Relaxed structures: ZrCoBi

In ZrCoBi, every Zr atom was replaced by Ti or Hf. Each began in the structure of ZrCoBi, and the atoms and the lattice relaxed within its symmetry.

TiCoBi (F-43m), relaxed in WC (Quantum ESPRESSO):
{"group": "F-43m", "cell": {"a": 5.957}, "sites": [["Bi", "4b", 0, 0, 0.5], ["Co", "4c", 0.25, 0.25, 0.25], ["Ti", "4a", 0, 0, 0]]}

HfCoBi (F-43m), relaxed in PBEsol (VASP):
{"group": "F-43m", "cell": {"a": 6.109}, "sites": [["Bi", "4b", 0, 0, 0.5], ["Co", "4c", 0.25, 0.25, 0.25], ["Hf", "4a", 0, 0, 0]]}

HfCoBi (F-43m), relaxed in WC (Quantum ESPRESSO):
{"group": "F-43m", "cell": {"a": 6.133}, "sites": [["Bi", "4b", 0, 0, 0.5], ["Co", "4c", 0.25, 0.25, 0.25], ["Hf", "4a", 0, 0, 0]]}

TiCoBi (F-43m), held on the lattice of ZrCoBi, spin-polarized, relaxed in PBEsol (VASP):
{"group": "F-43m", "cell": {"a": 6.14}, "sites": [["Bi", "4b", 0, 0, 0.5], ["Co", "4c", 0.25, 0.25, 0.25], ["Ti", "4a", 0, 0, 0]]}

TiCoBi (F-43m), held on the lattice of ZrCoBi, spin-polarized, relaxed in WC (Quantum ESPRESSO):
{"group": "F-43m", "cell": {"a": 6.147}, "sites": [["Bi", "4b", 0, 0, 0.5], ["Co", "4c", 0.25, 0.25, 0.25], ["Ti", "4a", 0, 0, 0]]}
